Computed properties of RbLiMoO4 (P63)

This crystal was modelled from RbLiCrO4 (P63) by replacing Cr by Mo.

How was it computed?
HSE06: hybrid DFT (our DFT code), gave the structure
G0W0@HSE06: many-body GW (VASP), at the HSE06 geometry
r2SCAN: meta-GGA DFT (our DFT code), relaxed for itself
PET-OMat-S: machine-learned potential, relaxed for itself

Computing times, on virtual CPUs of a shared AMD EPYC server
Method | k-points | One run
HSE06 (our DFT code) | 5×5×3 | 1.8 min on 2 CPUs
r2SCAN (our DFT code) | 5×5×3 | 41 s on 1 CPU
TPSS (VASP) | 5×5×3 | not given
B1WC (VASP) | 3×3×2 | not given
G0W0@HSE06 (VASP) | 3×3×1 | not given
evGW@r2SCAN (VASP) | 3×3×1 | not given
PET-OMat-S | n/a | under 1 s on 1 CPU
One run is the wall time to compute the 14-atom cell from scratch, at fixed geometry with those k-points, plus any analysis of its bands, orbitals and charges, which differs between methods. Semilocal runs correct the energies, forces and stresses of B1WC (VASP) for a coarse k-mesh, and a single run's time leaves them out.

The G0W0@HSE06 gap is rough, as its basis and k-mesh aren't fully converged.

Where are the atoms?
Hexagonal, P63 (No. 173), with a = 5.582 Å, c = 9.577 Å
Li 2b (1/3, 2/3, 0.179)
O 2b (2/3, 1/3, 0.477), 6c (0.6415, 0.0238, 0.235)
Mo 2b (2/3, 1/3, 0.294)
Rb 2a (0, 0, 0.018)

Rb has 3 O at 2.93 Å; Li has 4 O at 1.93 to 1.95 Å; Mo has 4 O at 1.75 to 1.76 Å.

What is known of its stability?
At 0 K, HSE06 finds almost no stiffness against one strain.

What does the calculation predict?
Band gap (eV): HSE06 gives 6.22, G0W0@HSE06 gives 7.33, r2SCAN gives 4.96
Formation energy (eV/atom): HSE06 gives −2.165, r2SCAN gives −2.308
Volume per atom (Å³): HSE06 gives 18.46, r2SCAN gives 17.94, PET-OMat-S gives 18.83
Highest TO phonon at Γ (cm⁻¹): PET-OMat-S gives 868

In HSE06 the gap is nearly direct. evGW@r2SCAN tends to overestimate gaps. The self-consistent evGW@r2SCAN in the program VASP gives a band gap of 7.67 eV. TM in the program VASP has no result, as its relaxation didn't settle in 14 steps. G0W0@PBE in the program ABINIT has no result, as it failed a test of convergence.